Relaxed structures: VTaNbC3

One point defect at a time was put into VTaNbC3: C vacancy (next to 2 Nb, 1 Ta and 3 V); Ta vacancy; Nb-on-Ta antisite. The perfect cell has 24 atoms. Its lattice was held, and the atoms relaxed.

VTaNbC3 (P-1), relaxed in PBEsol:
{"group": "P-1", "cell": {"a": 3.084, "b": 5.345, "c": 8.083, "alpha": 109.31, "beta": 101.0, "gamma": 90.0}, "sites": [["C", "1a", 0, 0, 0], ["C", "1e", 0.5, 0.5, 0], ["C", "2i", 0.1732, 0.5047, 0.3463], ["C", "2i", 0.3261, 0.9909, 0.6522], ["Nb", "2i", 0.0888, 0.7549, 0.1771], ["Ta", "2i", 0.4124, 0.7453, 0.8251], ["V", "2i", 0.25, 0.2504, 0.5005]]}

A neutral C vacancy (next to 2 Nb, 1 Ta and 3 V) in VTaNbC3 (P-1), 24-atom cell, relaxed in PBEsol:
23
Lattice="0 6.1681 0 1.7816 3.084 -5.0392 -7.9344 1.542 0.0293" pbc="T T T"
Ta 0.252 4.64 -4.641
Ta 0.272 7.706 -4.638
C -1.275 6.169 -4.221
C -1.248 9.255 -4.231
V -2.564 4.525 -3.81
V -2.556 7.815 -3.806
C -4.002 3.084 -3.317
Nb -5.533 4.595 -2.88
Nb -5.532 7.728 -2.879
C -7.008 3.075 -2.474
C -7.041 6.174 -2.49
Nb -0.64 3.093 -2.108
Nb -0.689 6.165 -2.133
C -2.173 4.642 -1.711
C -2.177 7.692 -1.715
V -3.555 3.087 -1.253
V -3.52 6.168 -1.117
C -4.913 1.541 -0.778
C -4.913 4.626 -0.777
Ta -6.427 3.079 -0.417
Ta -6.381 6.165 -0.366
C -0.002 3.083 0
C -7.931 7.712 0.024

A neutral Ta vacancy in VTaNbC3 (P-1), 24-atom cell, relaxed in PBEsol:
23
Lattice="0 6.1681 0 1.7816 3.084 -5.0392 -7.9344 1.542 0.0293" pbc="T T T"
C 1.75 3.115 -5.037
C 1.758 6.138 -5.031
Ta 0.202 4.619 -4.647
Ta 0.328 7.71 -4.633
C -1.242 6.18 -4.237
C -1.245 9.24 -4.222
V -2.677 4.566 -3.813
V -2.64 7.768 -3.806
C -4.004 3.086 -3.316
C -3.999 6.164 -3.309
Nb -5.49 4.626 -2.881
Nb -5.493 7.712 -2.878
C 0.871 4.629 -2.562
C -7.025 3.081 -2.482
Nb -0.589 3.104 -2.089
Nb -0.661 6.148 -2.113
C -2.141 4.617 -1.687
C -2.151 7.722 -1.702
V -3.435 3.107 -1.23
V -3.6 6.162 -1.201
C -4.922 1.531 -0.78
C -4.912 4.631 -0.782
Ta -6.395 3.08 -0.373

A neutral Nb-on-Ta antisite in VTaNbC3 (P-1), 24-atom cell, relaxed in PBEsol:
24
Lattice="0 6.1681 0 1.7816 3.084 -5.0392 -7.9344 1.542 0.0293" pbc="T T T"
C 1.77 6.155 -5.035
Ta 0.235 4.625 -4.637
Ta 0.267 7.715 -4.631
C -1.256 6.171 -4.234
C -1.238 9.251 -4.228
V -2.612 7.764 -3.807
V -2.65 4.568 -3.744
C -4.002 3.083 -3.307
C -3.988 6.165 -3.309
Nb -5.509 4.622 -2.884
Nb -5.484 7.715 -2.884
C 0.896 4.634 -2.531
C 0.885 7.702 -2.517
Nb -0.643 3.091 -2.123
Nb -0.665 6.161 -2.125
C -2.144 4.628 -1.693
C -2.166 7.713 -1.703
V -3.507 3.151 -1.263
V -3.545 6.11 -1.21
C -4.889 1.547 -0.775
C -4.911 4.618 -0.784
Ta -6.397 3.086 -0.375
Nb -6.411 6.16 -0.378
C -0.001 0.013 0
